Relaxed structures: Ga6AlSb7

In Ga6AlSb7, one Ga atom in 18 (site 2 of 6) was replaced by Ge or Pb. All runs used one cell of 42 atoms, in which the atoms and the lattice relaxed.

Ga6AlSb7 (Cm), relaxed in r2SCAN:
{"group": "Cm", "cell": {"a": 7.517, "b": 4.339, "c": 24.93, "beta": 95.76}, "sites": [["Al", "2a", 0.0714, 0.5, 0.7142], ["Ga", "2a", 0.0002, 0, 0.0004], ["Ga", "2a", 0.1428, 0, 0.4283], ["Ga", "2a", 0.2144, 0.5, 0.143], ["Ga", "2a", 0.286, 0, 0.8579], ["Ga", "2a", 0.357, 0.5, 0.5708], ["Ga", "2a", 0.4286, 0, 0.2856], ["Sb", "2a", 0.0357, 0, 0.1073], ["Sb", "2a", 0.1073, 0.5, 0.822], ["Sb", "2a", 0.1783, 0, 0.5352], ["Sb", "2a", 0.25, 0.5, 0.25], ["Sb", "2a", 0.3216, 0, 0.9648], ["Sb", "2a", 0.3927, 0.5, 0.678], ["Sb", "2a", 0.4641, 0, 0.3926]]}

Ga6AlSb7 (Cm), relaxed in r2SCAN+rVV10:
{"group": "Cm", "cell": {"a": 7.485, "b": 4.32, "c": 24.824, "beta": 95.76}, "sites": [["Al", "2a", 0.0714, 0.5, 0.7142], ["Ga", "2a", 0.0002, 0, 0.0004], ["Ga", "2a", 0.1427, 0, 0.4282], ["Ga", "2a", 0.2144, 0.5, 0.143], ["Ga", "2a", 0.286, 0, 0.858], ["Ga", "2a", 0.3569, 0.5, 0.5707], ["Ga", "2a", 0.4286, 0, 0.2856], ["Sb", "2a", 0.0358, 0, 0.1074], ["Sb", "2a", 0.1073, 0.5, 0.8221], ["Sb", "2a", 0.1783, 0, 0.5351], ["Sb", "2a", 0.25, 0.5, 0.25], ["Sb", "2a", 0.3216, 0, 0.9649], ["Sb", "2a", 0.3926, 0.5, 0.6779], ["Sb", "2a", 0.4641, 0, 0.3925]]}

Ga6AlSb7 (started in Cm), relaxed in HSE06:
{"group": "R3m", "cell": {"a": 4.345, "c": 74.467}, "sites": [["Al", "3a", 0, 0, 0.4286], ["Ga", "3a", 0, 0, 0.143], ["Ga", "3a", 0, 0, 0.2857], ["Ga", "3a", 0, 0, 0.5715], ["Ga", "3a", 0, 0, 0.7141], ["Ga", "3a", 0, 0, 0.8572], ["Ga", "3a", 0, 0, 0.9999], ["Sb", "3a", 0, 0, 0.1073], ["Sb", "3a", 0, 0, 0.25], ["Sb", "3a", 0, 0, 0.3927], ["Sb", "3a", 0, 0, 0.5358], ["Sb", "3a", 0, 0, 0.6784], ["Sb", "3a", 0, 0, 0.8215], ["Sb", "3a", 0, 0, 0.9642]]}

Ge substituting for Ga (site 2 of 6) in Ga6AlSb7 (Cm), 1 in 18, relaxed in r2SCAN:
42
Lattice="-0.0025 -7.5573 0.0013 6.541 -3.7764 0.0025 -2.1731 1.2546 24.7608" pbc="T T T"
Ga 4.354 -7.553 0.015
Ga 2.189 -3.773 0.017
Ga 0.001 -0.01 0.015
Sb 0 -7.553 2.67
Sb 4.367 -7.56 2.669
Sb 2.177 -3.782 2.67
Ga 2.182 -6.299 3.542
Ga 0.001 -2.518 3.542
Ga 4.36 -2.52 3.544
Sb 2.183 -6.299 6.196
Sb 0.002 -2.519 6.196
Sb 4.362 -2.52 6.197
Ga 0.001 -5.04 7.062
Ga 4.362 -5.038 7.066
Ga 2.182 -1.26 7.065
Sb 0.003 -5.041 9.721
Sb 4.363 -5.038 9.723
Sb 2.183 -1.261 9.722
Ga 4.362 -7.557 10.587
Ga 2.182 -3.78 10.587
Ga 0.003 -0.001 10.585
Sb 4.362 -7.557 13.248
Sb 2.182 -3.78 13.248
Sb 0.003 -0.002 13.246
Ga 2.181 -6.298 14.113
Ga 0.001 -2.52 14.112
Ga 4.362 -2.519 14.114
Sb 2.182 -6.299 16.79
Sb 0.004 -2.521 16.789
Sb 4.364 -2.521 16.79
Al 2.183 -8.817 17.669
Al -0.002 -5.038 17.667
Al 4.363 -5.041 17.669
Sb 0.046 -5.065 20.355
Sb 4.368 -4.99 20.356
Sb 2.144 -1.29 20.355
Ge 4.364 -7.559 21.227
Ga 0.003 -7.559 21.289
Ga 2.184 -3.782 21.289
Sb 4.371 -7.563 23.92
Sb 2.188 -3.783 23.923
Sb 0.008 -0.005 23.922

Ge substituting for Ga (site 2 of 6) in Ga6AlSb7 (Cm), 1 in 18, relaxed in PBEsol:
42
Lattice="-0.0043 -7.5304 0.0021 6.5151 -3.7615 0.0043 -2.1595 1.2468 24.6723" pbc="T T T"
Ga 4.337 -7.526 0.019
Ga 2.179 -3.759 0.02
Ga 0 -0.01 0.018
Sb -0.001 -7.525 2.664
Sb 4.35 -7.533 2.663
Sb 2.168 -3.77 2.664
Ga 2.174 -6.277 3.532
Ga 0 -2.508 3.531
Ga 4.342 -2.51 3.533
Sb 2.175 -6.278 6.175
Sb 0.003 -2.511 6.175
Sb 4.346 -2.511 6.177
Ga 0.001 -5.022 7.037
Ga 4.345 -5.019 7.042
Ga 2.174 -1.255 7.04
Sb 0.004 -5.024 9.686
Sb 4.348 -5.02 9.689
Sb 2.177 -1.258 9.687
Ga 2.175 -3.767 10.548
Ga 0.005 -0.002 10.546
Ga 4.345 -7.531 10.55
Sb 4.346 -7.531 13.201
Sb 2.176 -3.767 13.198
Sb 0.006 -0.003 13.196
Ga 2.173 -6.277 14.061
Ga 0.003 -2.512 14.06
Ga 4.347 -2.511 14.062
Sb 2.174 -6.277 16.727
Sb 0.008 -2.513 16.725
Sb 4.35 -2.514 16.727
Al 2.177 -8.786 17.607
Al -0.002 -5.021 17.604
Al 4.348 -5.025 17.607
Sb 0.046 -5.048 20.283
Sb 4.356 -4.976 20.285
Sb 2.143 -1.287 20.283
Ga 0.005 -7.534 21.217
Ge 4.349 -7.533 21.157
Ga 2.178 -3.771 21.217
Sb 4.359 -7.539 23.841
Sb 2.183 -3.772 23.843
Sb 0.013 -0.007 23.84

Ge substituting for Ga (site 2 of 6) in Ga6AlSb7 (Cm), 1 in 18, relaxed in r2SCAN+rVV10:
42
Lattice="-0.0022 -7.5249 0.0012 6.5136 -3.7606 0.0024 -2.1641 1.2495 24.6403" pbc="T T T"
Ga 4.337 -7.521 0.015
Ga 2.179 -3.758 0.017
Ga 0.001 -0.009 0.016
Sb 0 -7.52 2.658
Sb 4.349 -7.528 2.657
Sb 2.167 -3.767 2.658
Ga 2.174 -6.273 3.525
Ga 0.001 -2.506 3.525
Ga 4.341 -2.509 3.526
Sb 2.174 -6.273 6.166
Sb 0.002 -2.508 6.166
Sb 4.343 -2.509 6.168
Ga 0.001 -5.018 7.026
Ga 4.343 -5.016 7.031
Ga 2.173 -1.254 7.029
Sb 0.003 -5.019 9.672
Sb 4.345 -5.016 9.675
Sb 2.174 -1.256 9.674
Ga 4.344 -7.525 10.533
Ga 2.173 -3.764 10.533
Ga 0.003 -0.001 10.532
Sb 4.344 -7.525 13.182
Sb 2.173 -3.763 13.182
Sb 0.003 -0.001 13.18
Ga 2.172 -6.272 14.041
Ga 0.001 -2.509 14.041
Ga 4.344 -2.508 14.042
Sb 2.173 -6.272 16.705
Sb 0.004 -2.51 16.704
Sb 4.346 -2.51 16.706
Al 2.174 -8.779 17.583
Al -0.001 -5.017 17.581
Al 4.345 -5.019 17.583
Sb 0.047 -5.044 20.259
Sb 4.35 -4.968 20.26
Sb 2.134 -1.284 20.259
Ge 4.346 -7.527 21.123
Ga 0.003 -7.527 21.189
Ga 2.175 -3.766 21.189
Sb 4.352 -7.53 23.805
Sb 2.178 -3.767 23.811
Sb 0.008 -0.004 23.81

Pb substituting for Ga (site 2 of 6) in Ga6AlSb7 (Cm), 1 in 18, relaxed in r2SCAN:
42
Lattice="-0.0009 -7.5877 0.0011 6.5698 -3.7931 0.0021 -2.1838 1.2608 24.8854" pbc="T T T"
Ga 4.352 -7.571 0.075
Ga 2.223 -3.776 0.076
Ga 0.002 -0.038 0.075
Sb 4.37 -7.582 2.731
Sb 2.202 -3.789 2.732
Sb 0.002 -0.013 2.731
Ga 4.387 -10.113 3.599
Ga 2.184 -6.32 3.598
Ga 0.001 -2.539 3.597
Sb 4.385 -10.114 6.254
Sb 2.189 -6.322 6.252
Sb 0 -2.535 6.252
Ga 0.003 -5.061 7.121
Ga 4.381 -5.057 7.109
Ga 2.19 -1.266 7.108
Sb 0.005 -5.062 9.777
Sb 4.382 -5.056 9.769
Sb 2.19 -1.267 9.768
Ga 4.381 -7.588 10.616
Ga 2.194 -3.794 10.634
Ga 0.002 -0.003 10.633
Sb 4.381 -7.588 13.273
Sb 2.193 -3.794 13.298
Sb 0.002 -0.002 13.297
Ga 4.381 -10.107 14.149
Ga 2.2 -6.329 14.147
Ga -0.007 -2.536 14.146
Sb 4.383 -10.099 16.826
Sb 2.209 -6.334 16.824
Sb -0.014 -2.541 16.824
Al 0.026 -5.074 17.697
Al 4.383 -5.032 17.695
Al 2.169 -1.28 17.694
Sb 0.2 -5.174 20.374
Sb 4.384 -4.832 20.372
Sb 1.997 -1.382 20.371
Pb 4.382 -7.589 21.342
Ga 2.193 -3.796 21.397
Ga 0.004 -0.002 21.396
Sb 2.197 -3.798 24.052
Sb 0.008 -0.004 24.051
Sb 4.39 -7.593 24.26

Pb substituting for Ga (site 2 of 6) in Ga6AlSb7 (Cm), 1 in 18, relaxed in PBEsol:
42
Lattice="-0.0017 -7.5601 0.0014 6.5447 -3.7786 0.0029 -2.1734 1.2548 24.785" pbc="T T T"
Ga 4.335 -7.543 0.076
Ga 2.214 -3.762 0.078
Ga 0.001 -0.037 0.077
Sb 4.356 -7.555 2.721
Sb 2.192 -3.776 2.724
Sb 0.003 -0.011 2.723
Ga 4.37 -10.076 3.585
Ga 2.176 -6.297 3.582
Ga 0.001 -2.529 3.582
Sb 4.368 -10.077 6.23
Sb 2.181 -6.3 6.227
Sb 0.001 -2.527 6.227
Ga 0.004 -5.043 7.092
Ga 4.365 -5.038 7.079
Ga 2.182 -1.262 7.078
Sb 0.006 -5.044 9.738
Sb 4.366 -5.037 9.729
Sb 2.181 -1.263 9.728
Ga 4.364 -7.56 10.569
Ga 2.185 -3.78 10.59
Ga 0.003 -0.004 10.588
Sb 4.364 -7.56 13.216
Sb 2.184 -3.78 13.244
Sb 0.003 -0.003 13.242
Ga 4.364 -10.07 14.089
Ga 2.192 -6.306 14.086
Ga -0.008 -2.527 14.086
Sb 4.366 -10.062 16.756
Sb 2.201 -6.311 16.753
Sb -0.013 -2.532 16.754
Al 0.025 -5.055 17.625
Al 4.366 -5.015 17.625
Al 2.163 -1.275 17.623
Sb 0.201 -5.157 20.292
Sb 4.371 -4.817 20.293
Sb 1.993 -1.378 20.291
Pb 4.368 -7.563 21.256
Ga 2.187 -3.783 21.321
Ga 0.006 -0.003 21.32
Sb 2.19 -3.785 23.964
Sb 0.009 -0.005 23.962
Sb 4.375 -7.567 24.161

Pb substituting for Ga (site 2 of 6) in Ga6AlSb7 (Cm), 1 in 18, relaxed in r2SCAN+rVV10:
42
Lattice="-0.0007 -7.5544 0.001 6.5413 -3.7766 0.002 -2.1746 1.2555 24.7644" pbc="T T T"
Ga 4.333 -7.538 0.075
Ga 2.213 -3.76 0.077
Ga 0.001 -0.037 0.076
Sb 4.352 -7.549 2.719
Sb 2.192 -3.772 2.721
Sb 0.002 -0.013 2.72
Ga 4.369 -10.068 3.581
Ga 2.174 -6.292 3.58
Ga 0.001 -2.528 3.579
Sb 4.366 -10.069 6.224
Sb 2.179 -6.295 6.222
Sb 0 -2.525 6.222
Ga 0.004 -5.039 7.086
Ga 4.362 -5.034 7.073
Ga 2.18 -1.261 7.072
Sb 0.006 -5.04 9.73
Sb 4.363 -5.034 9.721
Sb 2.18 -1.262 9.72
Ga 4.361 -7.555 10.56
Ga 2.184 -3.777 10.581
Ga 0.002 -0.003 10.58
Sb 4.362 -7.555 13.204
Sb 2.183 -3.777 13.233
Sb 0.002 -0.002 13.232
Ga 4.362 -10.062 14.076
Ga 2.191 -6.301 14.074
Ga -0.008 -2.525 14.074
Sb 4.363 -10.054 16.742
Sb 2.2 -6.307 16.739
Sb -0.014 -2.53 16.74
Al 0.026 -5.051 17.61
Al 4.363 -5.011 17.609
Al 2.16 -1.274 17.608
Sb 0.202 -5.153 20.277
Sb 4.365 -4.808 20.276
Sb 1.986 -1.377 20.275
Pb 4.364 -7.556 21.235
Ga 2.184 -3.779 21.3
Ga 0.004 -0.002 21.299
Sb 2.187 -3.781 23.94
Sb 0.007 -0.004 23.939
Sb 4.371 -7.56 24.141
